CaPdInGe (R3m)

This crystal was derived from CaPdGaGe (R3m) by replacing Ga by In.

How was it computed?
We optimised the atoms and lattice with plane-wave r2SCAN in VASP, keeping the symmetry. For comparison we relaxed it with PBEsol (VASP), the machine-learned potential PET-MAD-S 1.6 and vdW-DF2 (VASP).

Computing times, on virtual CPUs of a shared AMD EPYC server
Method | k-points | One run
r2SCAN (VASP) | 11×11×11 | 4.2 min on 2 CPUs
PBEsol (VASP) | 11×11×11 | 2.2 min on 1 CPU
vdW-DF2 (VASP) | 11×11×11 | 3.1 min on 2 CPUs
revTPSS (VASP) | 11×11×11 | 5.8 min on 1 CPU
PET-MAD-S 1.6 | n/a | under 1 s on 1 CPU
One run is the wall time to compute the 4-atom cell from scratch, at fixed geometry with those k-points, plus any analysis of its bands, orbitals and charges, which differs between methods.

The Fermi velocity is from interpolated bands, which at times puts it 10 to 20% too low. vdW-DF2 is the second nonlocal van der Waals functional, made for molecules. The density of states is a broadened average over interpolated bands, and can be 20% or more from the value at the Fermi level itself.

Where are the atoms?
The crystal is trigonal (R3m). Its primitive cell in POSCAR format:
CaPdInGe
1.0
2.2286 3.8601 0
-2.2286 3.8601 0
0 -2.5734 5.4325
Ca In Ge Pd
1 1 1 1
Direct
0.9957 0.9957 0.9872
0.4478 0.4478 0.3435
0.2088 0.2088 0.6264
0.8207 0.8207 0.462

What does the calculation predict?
Property | Method and value
Formation energy (eV/atom) | r2SCAN gives −0.535, PBEsol gives −0.503, PET-MAD-S 1.6 gives −0.527, vdW-DF2 gives −0.455
Volume per atom (Å³) | r2SCAN gives 23.37, PBEsol gives 22.71, PET-MAD-S 1.6 gives 22.87, vdW-DF2 gives 25.76
Bulk modulus (GPa) | PET-MAD-S 1.6 gives 58
Density of states at E_F (states/eV per atom) | r2SCAN gives 0.41, PBEsol gives 0.43, vdW-DF2 gives 0.49
Mean Fermi velocity (10⁵ m/s) | r2SCAN gives 6.7, PBEsol gives 6.3, vdW-DF2 gives 5.7

It has no band gap in r2SCAN.

What is known of its stability?
At 0 K, PET-MAD-S 1.6 finds a vibration that is very soft or unstable.